Crystal record: In4AlGa2As7 (C2)

This crystal was built from In4Ga3As7 (C2; itself made from InAs by substitution) by replacing 33.3% of the Ga by Al in an ordered pattern.

Method
We optimised the atoms and lattice with plane-wave PBEsol in GPAW, keeping the symmetry. We then ran the hybrid HSE06 (VASP) and mBJ (VASP) on the result. For comparison we relaxed it with the machine-learned potential PET-MAD-S 1.6.

Computing times, on virtual CPUs of a shared server
Method | k-points | One run
PBEsol (GPAW) | 5×5×3 | 2.5 min on 8 CPUs
mBJ (VASP) | 5×5×3 | not given
HSE06 (VASP) | 3×3×2 | not given
PET-MAD-S 1.6 | n/a | under 1 s on 1 CPU
One run is the wall time to compute the 14-atom cell from scratch, at fixed geometry with those k-points, plus any analysis of its bands, orbitals and charges, which differs between methods.

Properties
Property | Method and value
Band gap (eV) | PBEsol gives 0.10, HSE06 gives 0.94, mBJ gives 1.07
Formation energy (eV/atom) | PBEsol gives −0.257, PET-MAD-S 1.6 gives −0.418
Volume per atom (Å³) | PBEsol gives 25.75, PET-MAD-S 1.6 gives 25.89
Bulk modulus (GPa) | PET-MAD-S 1.6 gives 59

The PBEsol gap is so narrow that the bands may be crossed or inverted. The tight-binding model GFN1-xTB has no result, as it failed a test of convergence.

Stability
At 0 K, PET-MAD-S 1.6 finds no imaginary vibration in a supercell of 56 atoms.

Structure
data_In4AlGa2As7
_symmetry_space_group_name_H-M 'C2'
_symmetry_Int_Tables_number 5
_cell_length_a 13.186
_cell_length_b 5.904
_cell_length_c 9.357
_cell_angle_alpha 90
_cell_angle_beta 98.17
_cell_angle_gamma 90
loop_
_atom_site_label
_atom_site_fract_x
_atom_site_fract_y
_atom_site_fract_z
Al1 0 0.6032 0.5
Ga1 0.2142 0.1055 0.6345
As1 0.3553 0.3385 0.5604
As2 0.0753 0.3534 0.6985
As3 0.2155 0.3776 0.1532
As4 0 0.8644 0
In1 0.0735 0.1072 0.2244
In2 0.3564 0.109 0.0786

Al has 4 As at 2.47 to 2.49 Å; In has 4 As at 2.61 to 2.63 Å; Ga has 4 As at 2.47 to 2.49 Å.